Relaxed structures: Mg4Zn3CdTe8

In Mg4Zn3CdTe8, every Te atom was replaced by S or Se. Each began in the structure of Mg4Zn3CdTe8, and the atoms and the lattice relaxed within its symmetry.

Mg4Zn3CdTe8 (C2), relaxed in LDA (SIESTA):
{"group": "C2", "cell": {"a": 8.89, "b": 12.516, "c": 8.894, "beta": 90.0}, "sites": [["Cd", "2a", 0, 0.0007, 0], ["Mg", "2a", 0, 0.499, 0], ["Mg", "2b", 0, 0.0014, 0.5], ["Mg", "4c", 0.2487, 0.25, 0.2549], ["Te", "4c", 0.0088, 0.8706, 0.252], ["Te", "4c", 0.0104, 0.3747, 0.7401], ["Te", "4c", 0.2405, 0.6229, 0.4896], ["Te", "4c", 0.2488, 0.6319, 0.0088], ["Zn", "2b", 0, 0.4989, 0.5], ["Zn", "4c", 0.2499, 0.2499, 0.7466]]}

Mg4Zn3CdS8 (C2), relaxed in PBEsol (VASP):
{"group": "C2", "cell": {"a": 7.871, "b": 11.106, "c": 7.875, "beta": 90.01}, "sites": [["Cd", "2a", 0, 0.0005, 0], ["Mg", "2a", 0, 0.4996, 0], ["Mg", "2b", 0, 0.0009, 0.5], ["Mg", "4c", 0.2487, 0.2499, 0.2551], ["S", "4c", 0.0077, 0.8687, 0.2573], ["S", "4c", 0.0093, 0.3748, 0.7411], ["S", "4c", 0.2422, 0.6223, 0.4915], ["S", "4c", 0.2442, 0.6345, 0.0086], ["Zn", "2b", 0, 0.499, 0.5], ["Zn", "4c", 0.25, 0.2499, 0.7444]]}

Mg4Zn3CdS8 (C2), relaxed in r2SCAN (VASP):
{"group": "C2", "cell": {"a": 7.894, "b": 11.162, "c": 7.895, "beta": 90.01}, "sites": [["Cd", "2a", 0, 0.9999, 0], ["Mg", "2a", 0, 0.5, 0], ["Mg", "2b", 0, 0.0003, 0.5], ["Mg", "4c", 0.2482, 0.2497, 0.2553], ["S", "4c", 0.0063, 0.8681, 0.2587], ["S", "4c", 0.0082, 0.3751, 0.7423], ["S", "4c", 0.2433, 0.6345, 0.0073], ["S", "4c", 0.244, 0.6223, 0.4923], ["Zn", "2b", 0, 0.4999, 0.5], ["Zn", "4c", 0.25, 0.7502, 0.255]]}

Mg4Zn3CdS8 (C2), relaxed in LDA (SIESTA):
{"group": "C2", "cell": {"a": 7.841, "b": 11.064, "c": 7.845, "beta": 90.01}, "sites": [["Cd", "2a", 0, 0.0006, 0], ["Mg", "2a", 0, 0.4992, 0], ["Mg", "2b", 0, 0.0011, 0.5], ["Mg", "4c", 0.2485, 0.2499, 0.2544], ["S", "4c", 0.0075, 0.8692, 0.2563], ["S", "4c", 0.0094, 0.3747, 0.7411], ["S", "4c", 0.242, 0.6224, 0.4919], ["S", "4c", 0.2449, 0.6338, 0.0089], ["Zn", "2b", 0, 0.4991, 0.5], ["Zn", "4c", 0.2499, 0.75, 0.2558]]}

Mg4Zn3CdSe8 (C2), relaxed in PBEsol (VASP):
{"group": "C2", "cell": {"a": 8.273, "b": 11.657, "c": 8.278, "beta": 90.01}, "sites": [["Cd", "2a", 0, 0.0007, 0], ["Mg", "2a", 0, 0.4993, 0], ["Mg", "2b", 0, 0.001, 0.5], ["Mg", "4c", 0.2486, 0.2499, 0.2546], ["Se", "4c", 0.0078, 0.8692, 0.2559], ["Se", "4c", 0.0095, 0.3748, 0.741], ["Se", "4c", 0.2419, 0.6225, 0.4916], ["Se", "4c", 0.2452, 0.6337, 0.0089], ["Zn", "2b", 0, 0.499, 0.5], ["Zn", "4c", 0.2499, 0.7499, 0.2555]]}

Mg4Zn3CdSe8 (C2), relaxed in r2SCAN (VASP):
{"group": "C2", "cell": {"a": 8.292, "b": 11.711, "c": 8.294, "beta": 90.01}, "sites": [["Cd", "2a", 0, 0.0003, 0], ["Mg", "2a", 0, 0.4999, 0], ["Mg", "2b", 0, 0.0005, 0.5], ["Mg", "4c", 0.2483, 0.2499, 0.2538], ["Se", "4c", 0.0066, 0.8688, 0.2573], ["Se", "4c", 0.0084, 0.375, 0.7422], ["Se", "4c", 0.2436, 0.6224, 0.4935], ["Se", "4c", 0.2443, 0.6338, 0.0086], ["Zn", "2b", 0, 0.4995, 0.5], ["Zn", "4c", 0.25, 0.7499, 0.2566]]}

Mg4Zn3CdSe8 (C2), relaxed in LDA (SIESTA):
{"group": "C2", "cell": {"a": 8.235, "b": 11.631, "c": 8.24, "beta": 90.01}, "sites": [["Cd", "2a", 0, 0.0007, 0], ["Mg", "2a", 0, 0.4991, 0], ["Mg", "2b", 0, 0.0011, 0.5], ["Mg", "4c", 0.2486, 0.2499, 0.2551], ["Se", "4c", 0.0072, 0.8698, 0.2552], ["Se", "4c", 0.009, 0.3747, 0.7415], ["Se", "4c", 0.2422, 0.6226, 0.4912], ["Se", "4c", 0.2456, 0.633, 0.0076], ["Zn", "2b", 0, 0.499, 0.5], ["Zn", "4c", 0.2499, 0.75, 0.2541]]}
